Tetragonal YTi2Ga2 from first principles

The starting structure is a calculated one from the Alexandria database (agm002948490).

How was it computed?
Our DFT code relaxed the cell in r2SCAN, with our DFT code's soft PAW datasets, plane waves to 500 eV, Gaussian smearing of 0.1 eV. That geometry also served for the hybrid HSE06 (our DFT code). A copy was also relaxed with PBEsol (our DFT code).

Computing times, on virtual CPUs of a shared AMD EPYC server
Method | k-points | One run
r2SCAN (our DFT code) | 10×10×10 | 91 s on 1 CPU
r2SCAN (VASP) | 10×10×10 | not given
PBEsol (our DFT code) | 10×10×10 | 53 s on 1 CPU
SCAN+rVV10 (VASP) | 10×10×10 | not given
HSE06 (our DFT code) | 10×10×10 | 51 s on 16 CPUs
HISS (our DFT code) | 10×10×10 | 69 s on 16 CPUs
PBEsol+DMFT (w2dynamics) | 10×10×10 | not given
One run is the wall time to compute the 5-atom cell from scratch, at fixed geometry with those k-points, plus any analysis of its bands, orbitals and charges, which differs between methods. DMFT's k-points and times are for primitive cells, which can have fewer atoms, and one run covers its bands and all the iterations of its loop.

r2SCAN tends to overstate a metal's moments. HSE06 tends to make a metal's bands too wide and its moments too large, so a GGA is often nearer to measurement. The density of states is a broadened average over interpolated bands, and can be 20% or more from the value at the Fermi level itself. Bulk YTi2Ga2 was computed with parallel spins. At its relaxed geometry under PBEsol, one antiparallel start ends within 15 meV per magnetic atom, so the true order is left open. That test may not hold for r2SCAN, which finds much larger moments.

Where are the atoms?
The crystal is tetragonal (I4/mmm). Its primitive cell in fractional coordinates:
a, b, c = 4.041, 4.041, 6.659 Å; α, β, γ = 107.66°, 107.66°, 90°
Ti 0.75 0.25 0.5
Ti 0.25 0.75 0.5
Ga 0.6024 0.6024 0.2049
Ga 0.3976 0.3976 0.7951
Y 0 0 0

What does the calculation predict?
Formation energy (eV/atom): r2SCAN gives −0.533, PBEsol gives −0.453
Spin moment per atom (μB): r2SCAN gives 0.44, HSE06 gives 0.50, PBEsol gives 0.26
Volume per atom (Å³): r2SCAN gives 19.64, PBEsol gives 18.94
Bulk modulus (GPa): PBEsol gives 95
Density of states at E_F (states/eV per atom): r2SCAN gives 0.68, HSE06 gives 0.55, PBEsol gives 1.05

It has no band gap in r2SCAN, and the states at the Fermi level are mainly Ti d. It has none in HSE06 or HISS either. The hybrid HISS in our DFT code disagrees on the spin moment per atom, giving 0.68 μB. Dynamical mean-field theory (PBEsol+DMFT in w2dynamics; U = 3.7 eV and J = 0.57 eV on Ti d) describes the paramagnet at 600 K. Such results depend on U and J. The paramagnet is a Fermi liquid. It has a mass enhancement of 1.4 and no large unscreened d moment.

What is known of its stability?
At 0 K, PBEsol finds no imaginary vibration at the zone centre.